Relaxed structures: ZrSiC2

In ZrSiC2, every Zr atom was replaced by V or Hf. Each began in the structure of ZrSiC2, and the atoms and the lattice relaxed within its symmetry.

VSiC2 (P63mc), relaxed in r2SCAN (VASP):
{"group": "P6_3mc", "cell": {"a": 3.1, "c": 10.5}, "sites": [["C", "2a", 0, 0, 0.0063], ["C", "2b", "1/3", "2/3", 0.2444], ["Si", "2a", 0, 0, 0.1894], ["V", "2b", "1/3", "2/3", 0.4358]]}

HfSiC2 (P63mc), relaxed in r2SCAN (VASP) (doubtful):
{"group": "P6_3mc", "cell": {"a": 3.297, "c": 11.11}, "sites": [["C", "2a", 0, 0, 0.0158], ["C", "2b", "1/3", "2/3", 0.2378], ["Hf", "2b", "1/3", "2/3", 0.4367], ["Si", "2a", 0, 0, 0.1858]]}

VSiC2 (P63mc), held on the lattice of ZrSiC2, relaxed in r2SCAN (VASP):
{"group": "P6_3mc", "cell": {"a": 3.307, "c": 11.253}, "sites": [["C", "2a", 0, 0, 0.0036], ["C", "2b", "1/3", "2/3", 0.2451], ["Si", "2a", 0, 0, 0.1901], ["V", "2b", "1/3", "2/3", 0.4373]]}

VSiC2 (P63mc), held on the lattice of ZrSiC2, relaxed in PBEsol (VASP):
{"group": "P6_3mc", "cell": {"a": 3.286, "c": 11.235}, "sites": [["C", "2a", 0, 0, 0.003], ["C", "2b", "1/3", "2/3", 0.2459], ["Si", "2a", 0, 0, 0.1906], ["V", "2b", "1/3", "2/3", 0.4365]]}
